Relaxed structures: Y4Ta2Nb2O15N

A second N atom was put on O sites at different distances from the first, in N-doped Y2TaNbO8. All runs used one cell of 24 atoms, in which the atoms and the lattice relaxed.

Y4Ta2Nb2O15N (P1), spin-polarized, relaxed in PBEsol:
24
Lattice="0.1429 -5.4864 3.8418 0.1735 5.4409 3.7749 -7.0199 -0.0194 -0.0278" pbc="T T T"
O -3.784 2.297 1.588
O -3.325 -0.367 1.736
Nb -5.189 1.114 1.897
Y -1.673 1.406 1.896
O -0.026 -0.354 2.048
O -6.607 2.262 2.193
O -3.104 -3.199 2.295
O -1.906 3.145 3.422
O -5.459 -2.337 3.461
O -5.028 0.289 3.628
O -1.503 -5.128 3.678
Ta -3.325 4.324 3.733
Y -3.36 -1.453 3.794
Ta 0.132 -1.149 3.809
Y 0.158 4.019 3.772
O -1.666 0.308 3.947
O -5.186 -5.176 3.994
N -4.748 3.063 4.058
O -1.271 -2.325 4.172
O -0.116 2.278 5.378
O -6.671 -0.393 5.535
Nb -1.511 1.114 5.707
Y -5.033 1.361 5.695
O -3.367 -0.372 5.817

Y2TaNbO7N (P1), close pair, relaxed in PBEsol:
24
Lattice="0.0657 -5.3629 3.7863 0.2152 5.3845 3.8095 -7.2193 -0.0933 0.0119" pbc="T T T"
N -5.448 -0.046 0.245
O -3.214 -0.361 1.801
Nb -5.3 1.061 1.918
Y -1.703 1.335 1.913
O -0.093 -0.38 2.095
O -6.784 2.149 2.253
O -5.676 -2.426 3.515
O -1.999 2.927 3.534
O -1.666 -5.049 3.56
O -5.062 0.349 3.663
Y -3.527 -1.444 3.788
Ta 0.045 -1.218 3.8
Y 0.051 3.949 3.769
Ta -3.212 4.335 3.797
O -1.717 0.274 3.969
O -1.405 -2.35 4.098
N -5.025 3.858 4.161
O -3.81 -3.145 5.375
O -0.101 2.244 5.378
O -6.875 -0.459 5.5
Nb -1.63 1.199 5.616
O -3.409 -0.322 5.792
Y -5.217 1.234 5.804
O -3.118 2.264 5.961

Y2TaNbO7N (P1), middle pair, spin-polarized, relaxed in PBEsol:
24
Lattice="0.1349 -5.4845 3.8738 0.1577 5.4512 3.8244 -6.9567 -0.0143 -0.009" pbc="T T T"
O -5.289 0.21 0.173
O -3.319 -0.275 1.807
Nb -5.126 1.056 1.935
Y -1.658 1.441 1.932
O -0.022 -0.371 2.053
O -3.114 -3.103 2.222
O -6.5 2.261 2.31
O -1.914 3.154 3.444
O -5.451 -2.346 3.512
O -1.512 -5.125 3.743
O -5.039 0.302 3.713
Ta -3.188 4.505 3.74
Y -3.354 -1.422 3.841
Y 0.123 3.982 3.849
Ta 0.106 -1.121 3.857
O -1.602 0.322 3.945
O -1.274 -2.335 4.195
N -4.575 3.069 4.228
O -3.647 -3.203 5.436
O -0.157 2.235 5.375
O -6.677 -0.426 5.648
Nb -1.608 1.084 5.743
Y -5.054 1.322 5.837
N -3.296 -0.287 5.867

Y2TaNbO7N (P1), far pair, spin-polarized, relaxed in PBEsol:
24
Lattice="0.1574 -5.5218 3.8706 0.2156 5.4526 3.7691 -7.0114 -0.0376 -0.0806" pbc="T T T"
O -3.781 2.282 1.585
O -3.328 -0.38 1.732
Nb -5.171 1.074 1.877
Y -1.662 1.404 1.874
O 0.003 -0.344 2.019
O -6.578 2.229 2.166
O -3.056 -3.248 2.337
O -5.432 -2.389 3.424
O -1.853 3.145 3.41
O -5.05 0.239 3.642
O -1.497 -5.185 3.667
Y -6.786 3.983 3.686
Ta -3.257 4.346 3.699
Y -3.367 -1.495 3.797
Ta 0.124 -1.196 3.767
O -1.686 0.309 3.895
O -5.131 -5.211 3.99
N -4.665 3.057 4.042
O -1.272 -2.339 4.238
N -6.648 -0.385 5.448
O -0.064 2.319 5.393
Nb -1.414 1.077 5.649
Y -4.938 1.362 5.695
O -3.31 -0.412 5.806
